Trigonal CaAgScN2 from first principles

This crystal was modelled from CaTlInN2 (Cm; itself made from CaIn2N2 by substitution) by replacing In by Sc, then replacing Tl by Ag.

Method
Structure relaxed by PBEsol in the program VASP. Relaxed separately: the machine-learned potential PET-MAD-S 1.6.

Computing times, on virtual CPUs of a shared server
Method | k-points | One run
PBEsol (VASP) | 13×13×13 | 4.7 min on 1 CPU
TPSS (VASP) | 13×13×13 | 4.5 min on 4 CPUs
PET-MAD-S 1.6 | n/a | under 1 s on 1 CPU
One run is the wall time to compute the 5-atom cell from scratch, at fixed geometry with those k-points, plus any analysis of its bands, orbitals and charges, which differs between methods.

A machine-learned potential finds that this structure, once disturbed, distorts and gains at least 13 meV per atom. The density of states is a broadened average over interpolated bands, and can be 20% or more from the value at the Fermi level itself.

Properties
Property | PBEsol | PET-MAD-S 1.6
Formation energy (eV/atom) | −0.595 | −0.678
Volume per atom (Å³) | 14.65 | 14.91
Bulk modulus (GPa) | n/a | 86
Density of states at E_F (states/eV per atom) | 0.55 | n/a

It has no band gap in PBEsol.

Stability
At 0 K, PET-MAD-S 1.6 finds no imaginary vibration in a supercell of 80 atoms.

Structure
data_CaAgScN2
_symmetry_space_group_name_H-M 'R3m'
_symmetry_Int_Tables_number 160
_cell_length_a 3.447
_cell_length_b 3.447
_cell_length_c 21.357
_cell_angle_alpha 90
_cell_angle_beta 90
_cell_angle_gamma 120
loop_
_atom_site_label
_atom_site_fract_x
_atom_site_fract_y
_atom_site_fract_z
N1 0 0 0.912
N2 0 0 0.0998
Ca1 0 0 0.4893
Sc1 0 0 0.2801
Ag1 0 0 0.7189